Relaxed structures: CaMgZnAl

Hydrostatic pressure was applied to CaMgZnAl. The atoms and the lattice relaxed at each pressure.

CaMgZnAl (F-43m), relaxed in PBEsol (our DFT code):
{"group": "F-43m", "cell": {"a": 6.906}, "sites": [["Al", "4d", 0.25, 0.25, 0.75], ["Ca", "4a", 0, 0, 0], ["Mg", "4b", 0, 0, 0.5], ["Zn", "4c", 0.25, 0.25, 0.25]]}

CaMgZnAl (F-43m), relaxed in LDA (VASP):
{"group": "F-43m", "cell": {"a": 6.81}, "sites": [["Al", "4d", 0.25, 0.25, 0.75], ["Ca", "4a", 0, 0, 0], ["Mg", "4b", 0, 0, 0.5], ["Zn", "4c", 0.25, 0.25, 0.25]]}

CaMgZnAl (F-43m), relaxed in OFR2 (VASP):
{"group": "F-43m", "cell": {"a": 6.904}, "sites": [["Al", "4d", 0.25, 0.25, 0.75], ["Ca", "4a", 0, 0, 0], ["Mg", "4b", 0, 0, 0.5], ["Zn", "4c", 0.25, 0.25, 0.25]]}

CaMgZnAl (F-43m), relaxed in LAK (VASP):
{"group": "F-43m", "cell": {"a": 6.994}, "sites": [["Al", "4d", 0.25, 0.25, 0.75], ["Ca", "4a", 0, 0, 0], ["Mg", "4b", 0, 0, 0.5], ["Zn", "4c", 0.25, 0.25, 0.25]]}

CaMgZnAl (F-43m), relaxed in HSE06 (our DFT code):
{"group": "F-43m", "cell": {"a": 7.01}, "sites": [["Al", "4d", 0.25, 0.25, 0.75], ["Ca", "4a", 0, 0, 0], ["Mg", "4b", 0, 0, 0.5], ["Zn", "4c", 0.25, 0.25, 0.25]]}

CaMgZnAl (F-43m), at 1.5 GPa, relaxed in r2SCAN (our DFT code):
{"group": "F-43m", "cell": {"a": 6.891}, "sites": [["Al", "4d", 0.25, 0.25, 0.75], ["Ca", "4a", 0, 0, 0], ["Mg", "4b", 0, 0, 0.5], ["Zn", "4c", 0.25, 0.25, 0.25]]}

CaMgZnAl (F-43m), at 1.5 GPa, relaxed in PBEsol (our DFT code):
{"group": "F-43m", "cell": {"a": 6.837}, "sites": [["Al", "4d", 0.25, 0.25, 0.75], ["Ca", "4a", 0, 0, 0], ["Mg", "4b", 0, 0, 0.5], ["Zn", "4c", 0.25, 0.25, 0.25]]}

CaMgZnAl (F-43m), at 1.5 GPa, relaxed in LDA (VASP):
{"group": "F-43m", "cell": {"a": 6.747}, "sites": [["Al", "4d", 0.25, 0.25, 0.75], ["Ca", "4a", 0, 0, 0], ["Mg", "4b", 0, 0, 0.5], ["Zn", "4c", 0.25, 0.25, 0.25]]}

CaMgZnAl (F-43m), at 1.5 GPa, relaxed in OFR2 (VASP):
{"group": "F-43m", "cell": {"a": 6.835}, "sites": [["Al", "4d", 0.25, 0.25, 0.75], ["Ca", "4a", 0, 0, 0], ["Mg", "4b", 0, 0, 0.5], ["Zn", "4c", 0.25, 0.25, 0.25]]}

CaMgZnAl (F-43m), at 1.5 GPa, relaxed in LAK (VASP):
{"group": "F-43m", "cell": {"a": 6.926}, "sites": [["Al", "4d", 0.25, 0.25, 0.75], ["Ca", "4a", 0, 0, 0], ["Mg", "4b", 0, 0, 0.5], ["Zn", "4c", 0.25, 0.25, 0.25]]}

CaMgZnAl (F-43m), at 1.5 GPa, relaxed in HSE06 (our DFT code):
{"group": "F-43m", "cell": {"a": 6.935}, "sites": [["Al", "4d", 0.25, 0.25, 0.75], ["Ca", "4a", 0, 0, 0], ["Mg", "4b", 0, 0, 0.5], ["Zn", "4c", 0.25, 0.25, 0.25]]}

CaMgZnAl (F-43m), at 3 GPa, relaxed in r2SCAN (our DFT code):
{"group": "F-43m", "cell": {"a": 6.828}, "sites": [["Al", "4d", 0.25, 0.25, 0.75], ["Ca", "4a", 0, 0, 0], ["Mg", "4b", 0, 0, 0.5], ["Zn", "4c", 0.25, 0.25, 0.25]]}

CaMgZnAl (F-43m), at 3 GPa, relaxed in PBEsol (our DFT code):
{"group": "F-43m", "cell": {"a": 6.775}, "sites": [["Al", "4d", 0.25, 0.25, 0.75], ["Ca", "4a", 0, 0, 0], ["Mg", "4b", 0, 0, 0.5], ["Zn", "4c", 0.25, 0.25, 0.25]]}

CaMgZnAl (F-43m), at 3 GPa, relaxed in LDA (VASP):
{"group": "F-43m", "cell": {"a": 6.691}, "sites": [["Al", "4d", 0.25, 0.25, 0.75], ["Ca", "4a", 0, 0, 0], ["Mg", "4b", 0, 0, 0.5], ["Zn", "4c", 0.25, 0.25, 0.25]]}

CaMgZnAl (F-43m), at 3 GPa, relaxed in OFR2 (VASP):
{"group": "F-43m", "cell": {"a": 6.775}, "sites": [["Al", "4d", 0.25, 0.25, 0.75], ["Ca", "4a", 0, 0, 0], ["Mg", "4b", 0, 0, 0.5], ["Zn", "4c", 0.25, 0.25, 0.25]]}

CaMgZnAl (F-43m), at 3 GPa, relaxed in LAK (VASP):
{"group": "F-43m", "cell": {"a": 6.869}, "sites": [["Al", "4d", 0.25, 0.25, 0.75], ["Ca", "4a", 0, 0, 0], ["Mg", "4b", 0, 0, 0.5], ["Zn", "4c", 0.25, 0.25, 0.25]]}

CaMgZnAl (F-43m), at 3 GPa, relaxed in HSE06 (our DFT code):
{"group": "F-43m", "cell": {"a": 6.869}, "sites": [["Al", "4d", 0.25, 0.25, 0.75], ["Ca", "4a", 0, 0, 0], ["Mg", "4b", 0, 0, 0.5], ["Zn", "4c", 0.25, 0.25, 0.25]]}

CaMgZnAl (F-43m), at 4.5 GPa, relaxed in r2SCAN (our DFT code):
{"group": "F-43m", "cell": {"a": 6.772}, "sites": [["Al", "4d", 0.25, 0.25, 0.75], ["Ca", "4a", 0, 0, 0], ["Mg", "4b", 0, 0, 0.5], ["Zn", "4c", 0.25, 0.25, 0.25]]}

CaMgZnAl (F-43m), at 4.5 GPa, relaxed in PBEsol (our DFT code):
{"group": "F-43m", "cell": {"a": 6.72}, "sites": [["Al", "4d", 0.25, 0.25, 0.75], ["Ca", "4a", 0, 0, 0], ["Mg", "4b", 0, 0, 0.5], ["Zn", "4c", 0.25, 0.25, 0.25]]}

CaMgZnAl (F-43m), at 4.5 GPa, relaxed in LDA (VASP):
{"group": "F-43m", "cell": {"a": 6.641}, "sites": [["Al", "4d", 0.25, 0.25, 0.75], ["Ca", "4a", 0, 0, 0], ["Mg", "4b", 0, 0, 0.5], ["Zn", "4c", 0.25, 0.25, 0.25]]}

CaMgZnAl (F-43m), at 4.5 GPa, relaxed in OFR2 (VASP):
{"group": "F-43m", "cell": {"a": 6.722}, "sites": [["Al", "4d", 0.25, 0.25, 0.75], ["Ca", "4a", 0, 0, 0], ["Mg", "4b", 0, 0, 0.5], ["Zn", "4c", 0.25, 0.25, 0.25]]}

CaMgZnAl (F-43m), at 4.5 GPa, relaxed in LAK (VASP):
{"group": "F-43m", "cell": {"a": 6.819}, "sites": [["Al", "4d", 0.25, 0.25, 0.75], ["Ca", "4a", 0, 0, 0], ["Mg", "4b", 0, 0, 0.5], ["Zn", "4c", 0.25, 0.25, 0.25]]}

CaMgZnAl (F-43m), at 4.5 GPa, relaxed in HSE06 (our DFT code):
{"group": "F-43m", "cell": {"a": 6.81}, "sites": [["Al", "4d", 0.25, 0.25, 0.75], ["Ca", "4a", 0, 0, 0], ["Mg", "4b", 0, 0, 0.5], ["Zn", "4c", 0.25, 0.25, 0.25]]}

CaMgZnAl (F-43m), at 6 GPa, relaxed in r2SCAN (our DFT code):
{"group": "F-43m", "cell": {"a": 6.721}, "sites": [["Al", "4d", 0.25, 0.25, 0.75], ["Ca", "4a", 0, 0, 0], ["Mg", "4b", 0, 0, 0.5], ["Zn", "4c", 0.25, 0.25, 0.25]]}

CaMgZnAl (F-43m), at 6 GPa, relaxed in PBEsol (our DFT code):
{"group": "F-43m", "cell": {"a": 6.67}, "sites": [["Al", "4d", 0.25, 0.25, 0.75], ["Ca", "4a", 0, 0, 0], ["Mg", "4b", 0, 0, 0.5], ["Zn", "4c", 0.25, 0.25, 0.25]]}

CaMgZnAl (F-43m), at 6 GPa, relaxed in LDA (VASP):
{"group": "F-43m", "cell": {"a": 6.595}, "sites": [["Al", "4d", 0.25, 0.25, 0.75], ["Ca", "4a", 0, 0, 0], ["Mg", "4b", 0, 0, 0.5], ["Zn", "4c", 0.25, 0.25, 0.25]]}

CaMgZnAl (F-43m), at 6 GPa, relaxed in OFR2 (VASP):
{"group": "F-43m", "cell": {"a": 6.674}, "sites": [["Al", "4d", 0.25, 0.25, 0.75], ["Ca", "4a", 0, 0, 0], ["Mg", "4b", 0, 0, 0.5], ["Zn", "4c", 0.25, 0.25, 0.25]]}

CaMgZnAl (F-43m), at 6 GPa, relaxed in LAK (VASP):
{"group": "F-43m", "cell": {"a": 6.766}, "sites": [["Al", "4d", 0.25, 0.25, 0.75], ["Ca", "4a", 0, 0, 0], ["Mg", "4b", 0, 0, 0.5], ["Zn", "4c", 0.25, 0.25, 0.25]]}

CaMgZnAl (F-43m), at 6 GPa, relaxed in HSE06 (our DFT code):
{"group": "F-43m", "cell": {"a": 6.757}, "sites": [["Al", "4d", 0.25, 0.25, 0.75], ["Ca", "4a", 0, 0, 0], ["Mg", "4b", 0, 0, 0.5], ["Zn", "4c", 0.25, 0.25, 0.25]]}
